Crystal record: W3MoO12 (P4)

The starting structure is that of WO3 (P4/ncc), with 1/4 of the W replaced by Mo in one ordered arrangement.

We optimised the atoms and lattice with plane-wave PBEsol, keeping the symmetry. We then ran the hybrid HSE06 on the result. For comparison we relaxed it with the machine-learned potential MACE-MPA-0 and r2SCAN.

Computing times, on virtual CPUs of a shared Intel Xeon (Granite Rapids) server
Method | k-points | One run
PBEsol | 5×5×3 | 65 s on 1 CPU
r2SCAN | 5×5×3 | 49 s on 1 CPU
HSE06 | 3×3×2 | 94 s on 2 CPUs
MACE-MPA-0 | n/a | under 1 s on 1 CPU
One run is the wall time to compute the 16-atom cell from scratch, at fixed geometry with those k-points, plus any analysis of its bands, orbitals and charges, which differs between methods.

Spin-orbit coupling is left out of the properties listed below, though the crystal holds W. In r2SCAN, the conduction edge lies off the points of symmetry and was only roughly located, which at times puts the electron mass 10% or more off.

The crystal is tetragonal (P4). Its primitive cell in POSCAR format:
W3MoO12
1.0
5.2237 0 0
0 5.2237 0
0 0 7.9222
O Mo W
12 1 3
Direct
0.2926 0.7935 0.7494
0.794 0.2938 0.2508
0.2938 0.206 0.2508
0.206 0.7062 0.2508
0.7935 0.7074 0.7494
0.7074 0.2065 0.7494
0.2065 0.2926 0.7494
0.7062 0.794 0.2508
0 0 0.9945
0.5 0.5 0.5061
0 0 0.4957
0.5 0.5 0.0058
0 0 0.7136
0 0 0.2141
0.5 0.5 0.285
0.5 0.5 0.7846

Mo has 6 O at 1.73 to 2.23 Å; W has 6 O at 1.74 to 2.23 Å.

At 0 K, MACE-MPA-0 finds it unstable, with imaginary vibration at the zone centre (down to 101i cm⁻¹).

Property | Method and value
Band gap (eV) | PBEsol gives 0.73, HSE06 gives 1.84, r2SCAN gives 1.15
Formation energy (eV/atom) | PBEsol gives −2.140, r2SCAN gives −2.241
Volume per atom (Å³) | PBEsol gives 13.51, MACE-MPA-0 gives 14.38, r2SCAN gives 13.54
Harmonic-mean electron mass (m_e) | r2SCAN gives 0.279

In PBEsol the gap is nearly direct; the valence edge is mainly O p; the conduction edge is mainly Mo d and W d.